Relaxed structures: ZrTi2SnS8

Biaxial strain was applied to ZrTi2SnS8 in the (001) plane. Positive strain is tensile. Indices refer to the conventional cell of the ordered crystal (P2/m). On the hexagonal axes of the simpler crystal in which Zr and Sn aren't told apart, (001) is of the type {0001}. The atoms and the rest of the lattice relaxed, so that the only stress is the imposed one.

ZrTi2SnS8 (P2/m), -0.75% biaxial strain in the (001) plane, relaxed in r2SCAN+D3(BJ):
{"group": "P2/m", "cell": {"a": 6.1, "b": 3.519, "c": 11.674, "beta": 90.71}, "sites": [["S", "2m", 0.3303, 0, 0.8841], ["S", "2m", 0.3367, 0, 0.3699], ["S", "2n", 0.1634, 0.5, 0.6312], ["S", "2n", 0.1692, 0.5, 0.1166], ["Sn", "1h", 0.5, 0.5, 0.5], ["Ti", "1a", 0, 0, 0], ["Ti", "1e", 0.5, 0.5, 0], ["Zr", "1c", 0, 0, 0.5]]}

ZrTi2SnS8 (P2/m), -0.75% biaxial strain in the (001) plane, relaxed in rVV10:
{"group": "P2/m", "cell": {"a": 6.192, "b": 3.565, "c": 11.629, "beta": 90.89}, "sites": [["S", "2m", 0.3295, 0, 0.8827], ["S", "2m", 0.3334, 0, 0.3669], ["S", "2n", 0.1608, 0.5, 0.6336], ["S", "2n", 0.1699, 0.5, 0.1182], ["Sn", "1h", 0.5, 0.5, 0.5], ["Ti", "1a", 0, 0, 0], ["Ti", "1e", 0.5, 0.5, 0], ["Zr", "1c", 0, 0, 0.5]]}

ZrTi2SnS8 (P2/m), +0.75% biaxial strain in the (001) plane, relaxed in r2SCAN+D3(BJ):
{"group": "P2/m", "cell": {"a": 6.192, "b": 3.572, "c": 11.578, "beta": 90.77}, "sites": [["S", "2m", 0.3301, 0, 0.8851], ["S", "2m", 0.3366, 0, 0.3707], ["S", "2n", 0.1638, 0.5, 0.6301], ["S", "2n", 0.1693, 0.5, 0.1156], ["Sn", "1h", 0.5, 0.5, 0.5], ["Ti", "1a", 0, 0, 0], ["Ti", "1e", 0.5, 0.5, 0], ["Zr", "1c", 0, 0, 0.5]]}

ZrTi2SnS8 (P2/m), +0.75% biaxial strain in the (001) plane, relaxed in rVV10:
{"group": "P2/m", "cell": {"a": 6.286, "b": 3.619, "c": 11.495, "beta": 90.91}, "sites": [["S", "2m", 0.3296, 0, 0.8834], ["S", "2m", 0.3324, 0, 0.3672], ["S", "2n", 0.1612, 0.5, 0.6329], ["S", "2n", 0.1699, 0.5, 0.1175], ["Sn", "1h", 0.5, 0.5, 0.5], ["Ti", "1a", 0, 0, 0], ["Ti", "1e", 0.5, 0.5, 0], ["Zr", "1c", 0, 0, 0.5]]}

ZrTi2SnS8 (P2/m), +1.5% biaxial strain in the (001) plane, relaxed in r2SCAN+D3(BJ):
{"group": "P2/m", "cell": {"a": 6.238, "b": 3.599, "c": 11.528, "beta": 90.8}, "sites": [["S", "2m", 0.3301, 0, 0.8856], ["S", "2m", 0.3365, 0, 0.3711], ["S", "2n", 0.164, 0.5, 0.6296], ["S", "2n", 0.1694, 0.5, 0.1151], ["Sn", "1h", 0.5, 0.5, 0.5], ["Ti", "1a", 0, 0, 0], ["Ti", "1e", 0.5, 0.5, 0], ["Zr", "1c", 0, 0, 0.5]]}

ZrTi2SnS8 (P2/m), +1.5% biaxial strain in the (001) plane, relaxed in rVV10:
{"group": "P2/m", "cell": {"a": 6.332, "b": 3.646, "c": 11.427, "beta": 90.92}, "sites": [["S", "2m", 0.3296, 0, 0.8838], ["S", "2m", 0.3319, 0, 0.3674], ["S", "2n", 0.1614, 0.5, 0.6326], ["S", "2n", 0.1698, 0.5, 0.1171], ["Sn", "1h", 0.5, 0.5, 0.5], ["Ti", "1a", 0, 0, 0], ["Ti", "1e", 0.5, 0.5, 0], ["Zr", "1c", 0, 0, 0.5]]}

ZrTi2SnS8 (P2/m), +1.5% biaxial strain in the (001) plane, other dimensions held, relaxed in r2SCAN+D3(BJ):
{"group": "P2/m", "cell": {"a": 6.238, "b": 3.599, "c": 11.627, "beta": 90.75}, "sites": [["S", "2m", 0.3303, 0, 0.8864], ["S", "2m", 0.3367, 0, 0.3721], ["S", "2n", 0.1639, 0.5, 0.6286], ["S", "2n", 0.1692, 0.5, 0.1143], ["Sn", "1h", 0.5, 0.5, 0.5], ["Ti", "1a", 0, 0, 0], ["Ti", "1e", 0.5, 0.5, 0], ["Zr", "1c", 0, 0, 0.5]]}

ZrTi2SnS8 (P2/m), +1.5% biaxial strain in the (001) plane, other dimensions held, relaxed in rVV10:
{"group": "P2/m", "cell": {"a": 6.332, "b": 3.646, "c": 11.562, "beta": 90.92}, "sites": [["S", "2m", 0.3296, 0, 0.8849], ["S", "2m", 0.3323, 0, 0.3687], ["S", "2n", 0.1613, 0.5, 0.6313], ["S", "2n", 0.1698, 0.5, 0.1159], ["Sn", "1h", 0.5, 0.5, 0.5], ["Ti", "1a", 0, 0, 0], ["Ti", "1e", 0.5, 0.5, 0], ["Zr", "1c", 0, 0, 0.5]]}
